Relaxed structures: MnSe

Biaxial strain was applied to MnSe in the (0001) plane. Positive strain is tensile. The atoms and the rest of the lattice relaxed, so that the only stress is the imposed one.

MnSe (R-3m), -2% biaxial strain in the (0001) plane, spin-polarized, relaxed in PBE (GPAW):
{"group": "R-3m", "cell": {"a": 3.744, "c": 9.479}, "sites": [["Mn", "3a", 0, 0, 0], ["Se", "3b", 0, 0, 0.5]]}

MnSe (R-3m), -1% biaxial strain in the (0001) plane, spin-polarized, relaxed in PBE (GPAW):
{"group": "R-3m", "cell": {"a": 3.782, "c": 9.393}, "sites": [["Mn", "3a", 0, 0, 0], ["Se", "3b", 0, 0, 0.5]]}

MnSe (R-3m), +1% biaxial strain in the (0001) plane, spin-polarized, relaxed in PBE (GPAW):
{"group": "R-3m", "cell": {"a": 3.858, "c": 9.224}, "sites": [["Mn", "3a", 0, 0, 0], ["Se", "3b", 0, 0, 0.5]]}

MnSe (R-3m), +2% biaxial strain in the (0001) plane, spin-polarized, relaxed in PBE (GPAW):
{"group": "R-3m", "cell": {"a": 3.897, "c": 9.142}, "sites": [["Mn", "3a", 0, 0, 0], ["Se", "3b", 0, 0, 0.5]]}

MnSe (R-3m), +2% biaxial strain in the (0001) plane, other dimensions held, spin-polarized, relaxed in PBE (GPAW):
{"group": "R-3m", "cell": {"a": 3.897, "c": 9.308}, "sites": [["Mn", "3a", 0, 0, 0], ["Se", "3b", 0, 0, 0.5]]}
